Relaxed structures: BaTe

In BaTe, every Te atom was replaced by S or Se. Each began in the structure of BaTe, and the atoms and the lattice relaxed within its symmetry.

BaTe (R3m), relaxed in HSE06 (VASP):
{"group": "R3m", "cell": {"a": 4.869, "c": 25.572}, "sites": [["Ba", "3a", 0, 0, 0.8309], ["Ba", "3a", 0, 0, 0], ["Te", "3a", 0, 0, 0.4147], ["Te", "3a", 0, 0, 0.5831]]}

BaTe (R3m), relaxed in PBEsol (Quantum ESPRESSO):
{"group": "R3m", "cell": {"a": 4.806, "c": 25.289}, "sites": [["Ba", "3a", 0, 0, 0], ["Ba", "3a", 0, 0, 0.831], ["Te", "3a", 0, 0, 0.4147], ["Te", "3a", 0, 0, 0.583]]}

BaTe (R3m), relaxed in r2SCAN (VASP):
{"group": "R3m", "cell": {"a": 4.882, "c": 25.671}, "sites": [["Ba", "3a", 0, 0, 0], ["Ba", "3a", 0, 0, 0.169], ["Te", "3a", 0, 0, 0.4168], ["Te", "3a", 0, 0, 0.5855]]}

BaTe (R3m), relaxed in AM05 (VASP):
{"group": "R3m", "cell": {"a": 4.829, "c": 25.363}, "sites": [["Ba", "3a", 0, 0, 0], ["Ba", "3a", 0, 0, 0.1691], ["Te", "3a", 0, 0, 0.417], ["Te", "3a", 0, 0, 0.5853]]}

BaTe (R3m), relaxed in SCAN+rVV10 (VASP):
{"group": "R3m", "cell": {"a": 4.856, "c": 25.576}, "sites": [["Ba", "3a", 0, 0, 0.831], ["Ba", "3a", 0, 0, 0.9999], ["Te", "3a", 0, 0, 0.4145], ["Te", "3a", 0, 0, 0.5832]]}

BaS (R3m), relaxed in HSE06 (VASP):
{"group": "R3m", "cell": {"a": 4.423, "c": 23.157}, "sites": [["Ba", "3a", 0, 0, 0.0002], ["Ba", "3a", 0, 0, 0.1689], ["S", "3a", 0, 0, 0.417], ["S", "3a", 0, 0, 0.5852]]}

BaS (R3m), relaxed in PBEsol (Quantum ESPRESSO):
{"group": "R3m", "cell": {"a": 4.38, "c": 22.948}, "sites": [["Ba", "3a", 0, 0, 0.0002], ["Ba", "3a", 0, 0, 0.1689], ["S", "3a", 0, 0, 0.4171], ["S", "3a", 0, 0, 0.5851]]}

BaS (R3m), relaxed in AM05 (VASP):
{"group": "R3m", "cell": {"a": 4.392, "c": 22.986}, "sites": [["Ba", "3a", 0, 0, 0.0002], ["Ba", "3a", 0, 0, 0.1689], ["S", "3a", 0, 0, 0.4171], ["S", "3a", 0, 0, 0.5851]]}

BaS (R3m), relaxed in SCAN+rVV10 (VASP):
{"group": "R3m", "cell": {"a": 4.409, "c": 23.141}, "sites": [["Ba", "3a", 0, 0, 0.8312], ["Ba", "3a", 0, 0, 0.9997], ["S", "3a", 0, 0, 0.4147], ["S", "3a", 0, 0, 0.5831]]}

BaSe (R3m), relaxed in HSE06 (VASP):
{"group": "R3m", "cell": {"a": 4.582, "c": 24.015}, "sites": [["Ba", "3a", 0, 0, 0.0001], ["Ba", "3a", 0, 0, 0.169], ["Se", "3a", 0, 0, 0.4169], ["Se", "3a", 0, 0, 0.5853]]}

BaSe (R3m), relaxed in AM05 (VASP):
{"group": "R3m", "cell": {"a": 4.55, "c": 23.838}, "sites": [["Ba", "3a", 0, 0, 0.831], ["Ba", "3a", 0, 0, 0.9999], ["Se", "3a", 0, 0, 0.4148], ["Se", "3a", 0, 0, 0.583]]}

BaSe (R3m), relaxed in SCAN+rVV10 (VASP):
{"group": "R3m", "cell": {"a": 4.566, "c": 23.996}, "sites": [["Ba", "3a", 0, 0, 0.8311], ["Ba", "3a", 0, 0, 0.9999], ["Se", "3a", 0, 0, 0.4146], ["Se", "3a", 0, 0, 0.5831]]}

BaSe (R3m), held on the lattice of BaTe, relaxed in HSE06 (VASP):
{"group": "R3m", "cell": {"a": 4.869, "c": 25.572}, "sites": [["Ba", "3a", 0, 0, 0.0001], ["Ba", "3a", 0, 0, 0.1696], ["Se", "3a", 0, 0, 0.4165], ["Se", "3a", 0, 0, 0.5851]]}

BaSe (R3m), held on the lattice of BaTe, relaxed in PBEsol (Quantum ESPRESSO):
{"group": "R3m", "cell": {"a": 4.806, "c": 25.289}, "sites": [["Ba", "3a", 0, 0, 0.1695], ["Ba", "3a", 0, 0, 0], ["Se", "3a", 0, 0, 0.4167], ["Se", "3a", 0, 0, 0.5851]]}

BaSe (R3m), held on the lattice of BaTe, relaxed in r2SCAN (VASP):
{"group": "R3m", "cell": {"a": 4.882, "c": 25.671}, "sites": [["Ba", "3a", 0, 0, 0.0001], ["Ba", "3a", 0, 0, 0.1695], ["Se", "3a", 0, 0, 0.4165], ["Se", "3a", 0, 0, 0.5853]]}

BaSe (R3m), held on the lattice of BaTe, relaxed in AM05 (VASP):
{"group": "R3m", "cell": {"a": 4.829, "c": 25.362}, "sites": [["Ba", "3a", 0, 0, 0.0001], ["Ba", "3a", 0, 0, 0.1696], ["Se", "3a", 0, 0, 0.4166], ["Se", "3a", 0, 0, 0.5851]]}

BaSe (R3m), held on the lattice of BaTe, relaxed in SCAN+rVV10 (VASP):
{"group": "R3m", "cell": {"a": 4.856, "c": 25.576}, "sites": [["Ba", "3a", 0, 0, 0.8306], ["Ba", "3a", 0, 0, 0.9999], ["Se", "3a", 0, 0, 0.4147], ["Se", "3a", 0, 0, 0.5834]]}
